Relaxed structures: ScGaAl2N4

In ScGaAl2N4, every Sc atom was replaced by Y or In. Each began in the structure of ScGaAl2N4, and the atoms and the lattice relaxed within its symmetry.

ScGaAl2N4 (P3m1), relaxed in PBE (VASP):
{"group": "P3m1", "cell": {"a": 3.243, "c": 10.445}, "sites": [["Al", "1b", "1/3", "2/3", 0.004], ["Al", "1c", "2/3", "1/3", 0.2394], ["Ga", "1c", "2/3", "1/3", 0.7616], ["N", "1b", "1/3", "2/3", 0.1872], ["N", "1b", "1/3", "2/3", 0.7004], ["N", "1c", "2/3", "1/3", 0.4207], ["N", "1c", "2/3", "1/3", 0.9526], ["Sc", "1b", "1/3", "2/3", 0.494]]}

ScGaAl2N4 (P3m1), relaxed in PW91 (ABINIT):
{"group": "P3m1", "cell": {"a": 3.242, "c": 10.438}, "sites": [["Al", "1b", "1/3", "2/3", 0.0039], ["Al", "1c", "2/3", "1/3", 0.2399], ["Ga", "1c", "2/3", "1/3", 0.7611], ["N", "1b", "1/3", "2/3", 0.1874], ["N", "1b", "1/3", "2/3", 0.7], ["N", "1c", "2/3", "1/3", 0.4214], ["N", "1c", "2/3", "1/3", 0.9523], ["Sc", "1b", "1/3", "2/3", 0.4939]]}

ScGaAl2N4 (P3m1), relaxed in r2SCAN (VASP):
{"group": "P3m1", "cell": {"a": 3.22, "c": 10.376}, "sites": [["Al", "1b", "1/3", "2/3", 0.0039], ["Al", "1c", "2/3", "1/3", 0.2389], ["Ga", "1c", "2/3", "1/3", 0.7623], ["N", "1b", "1/3", "2/3", 0.1867], ["N", "1b", "1/3", "2/3", 0.7016], ["N", "1c", "2/3", "1/3", 0.4198], ["N", "1c", "2/3", "1/3", 0.9525], ["Sc", "1b", "1/3", "2/3", 0.4943]]}

ScGaAl2N4 (P3m1), relaxed in LDA (CP2K):
{"group": "P3m1", "cell": {"a": 3.192, "c": 10.267}, "sites": [["Al", "1b", "1/3", "2/3", 0.0039], ["Al", "1c", "2/3", "1/3", 0.2397], ["Ga", "1c", "2/3", "1/3", 0.7609], ["N", "1b", "1/3", "2/3", 0.1875], ["N", "1b", "1/3", "2/3", 0.7003], ["N", "1c", "2/3", "1/3", 0.4213], ["N", "1c", "2/3", "1/3", 0.9523], ["Sc", "1b", "1/3", "2/3", 0.4942]]}

YGaAl2N4 (P3m1), relaxed in PW91 (ABINIT):
{"group": "P3m1", "cell": {"a": 3.303, "c": 10.76}, "sites": [["Al", "1b", "1/3", "2/3", 0.0044], ["Al", "1c", "2/3", "1/3", 0.2311], ["Ga", "1c", "2/3", "1/3", 0.7713], ["N", "1b", "1/3", "2/3", 0.182], ["N", "1b", "1/3", "2/3", 0.713], ["N", "1c", "2/3", "1/3", 0.4065], ["N", "1c", "2/3", "1/3", 0.9561], ["Y", "1b", "1/3", "2/3", 0.4956]]}

YGaAl2N4 (P3m1), relaxed in r2SCAN (VASP):
{"group": "P3m1", "cell": {"a": 3.274, "c": 10.69}, "sites": [["Al", "1b", "1/3", "2/3", 0.0045], ["Al", "1c", "2/3", "1/3", 0.2307], ["Ga", "1c", "2/3", "1/3", 0.772], ["N", "1b", "1/3", "2/3", 0.1815], ["N", "1b", "1/3", "2/3", 0.7139], ["N", "1c", "2/3", "1/3", 0.4055], ["N", "1c", "2/3", "1/3", 0.9561], ["Y", "1b", "1/3", "2/3", 0.4958]]}

YGaAl2N4 (P3m1), relaxed in LDA (CP2K):
{"group": "P3m1", "cell": {"a": 3.246, "c": 10.588}, "sites": [["Al", "1b", "1/3", "2/3", 0.0043], ["Al", "1c", "2/3", "1/3", 0.2309], ["Ga", "1c", "2/3", "1/3", 0.7709], ["N", "1b", "1/3", "2/3", 0.1819], ["N", "1b", "1/3", "2/3", 0.7132], ["N", "1c", "2/3", "1/3", 0.4066], ["N", "1c", "2/3", "1/3", 0.9559], ["Y", "1b", "1/3", "2/3", 0.4964]]}

InGaAl2N4 (P3m1), relaxed in PBE (VASP):
{"group": "P3m1", "cell": {"a": 3.254, "c": 10.643}, "sites": [["Al", "1b", "1/3", "2/3", 0.0046], ["Al", "1c", "2/3", "1/3", 0.2367], ["Ga", "1c", "2/3", "1/3", 0.7657], ["In", "1b", "1/3", "2/3", 0.4992], ["N", "1b", "1/3", "2/3", 0.1829], ["N", "1b", "1/3", "2/3", 0.7059], ["N", "1c", "2/3", "1/3", 0.4133], ["N", "1c", "2/3", "1/3", 0.9516]]}

InGaAl2N4 (P3m1), relaxed in PW91 (ABINIT):
{"group": "P3m1", "cell": {"a": 3.255, "c": 10.651}, "sites": [["Al", "1b", "1/3", "2/3", 0.0044], ["Al", "1c", "2/3", "1/3", 0.2366], ["Ga", "1c", "2/3", "1/3", 0.7656], ["In", "1b", "1/3", "2/3", 0.4995], ["N", "1b", "1/3", "2/3", 0.1829], ["N", "1b", "1/3", "2/3", 0.706], ["N", "1c", "2/3", "1/3", 0.4135], ["N", "1c", "2/3", "1/3", 0.9515]]}

InGaAl2N4 (P3m1), relaxed in r2SCAN (VASP):
{"group": "P3m1", "cell": {"a": 3.227, "c": 10.557}, "sites": [["Al", "1b", "1/3", "2/3", 0.0045], ["Al", "1c", "2/3", "1/3", 0.2368], ["Ga", "1c", "2/3", "1/3", 0.7658], ["In", "1b", "1/3", "2/3", 0.4994], ["N", "1b", "1/3", "2/3", 0.1828], ["N", "1b", "1/3", "2/3", 0.7059], ["N", "1c", "2/3", "1/3", 0.4134], ["N", "1c", "2/3", "1/3", 0.9514]]}

YGaAl2N4 (P3m1), held on the lattice of ScGaAl2N4, relaxed in PBE (VASP):
{"group": "P3m1", "cell": {"a": 3.243, "c": 10.445}, "sites": [["Al", "1b", "1/3", "2/3", 0.0033], ["Al", "1c", "2/3", "1/3", 0.2291], ["Ga", "1c", "2/3", "1/3", 0.7708], ["N", "1b", "1/3", "2/3", 0.1824], ["N", "1b", "1/3", "2/3", 0.7146], ["N", "1c", "2/3", "1/3", 0.4061], ["N", "1c", "2/3", "1/3", 0.9571], ["Y", "1b", "1/3", "2/3", 0.4964]]}

YGaAl2N4 (P3m1), held on the lattice of ScGaAl2N4, relaxed in PW91 (ABINIT):
{"group": "P3m1", "cell": {"a": 3.242, "c": 10.438}, "sites": [["Al", "1b", "1/3", "2/3", 0.0031], ["Al", "1c", "2/3", "1/3", 0.2289], ["Ga", "1c", "2/3", "1/3", 0.7708], ["N", "1b", "1/3", "2/3", 0.1823], ["N", "1b", "1/3", "2/3", 0.715], ["N", "1c", "2/3", "1/3", 0.4061], ["N", "1c", "2/3", "1/3", 0.9571], ["Y", "1b", "1/3", "2/3", 0.4967]]}

YGaAl2N4 (P3m1), held on the lattice of ScGaAl2N4, relaxed in r2SCAN (VASP):
{"group": "P3m1", "cell": {"a": 3.22, "c": 10.376}, "sites": [["Al", "1b", "1/3", "2/3", 0.0032], ["Al", "1c", "2/3", "1/3", 0.2286], ["Ga", "1c", "2/3", "1/3", 0.7714], ["N", "1b", "1/3", "2/3", 0.182], ["N", "1b", "1/3", "2/3", 0.7158], ["N", "1c", "2/3", "1/3", 0.4053], ["N", "1c", "2/3", "1/3", 0.9571], ["Y", "1b", "1/3", "2/3", 0.4967]]}
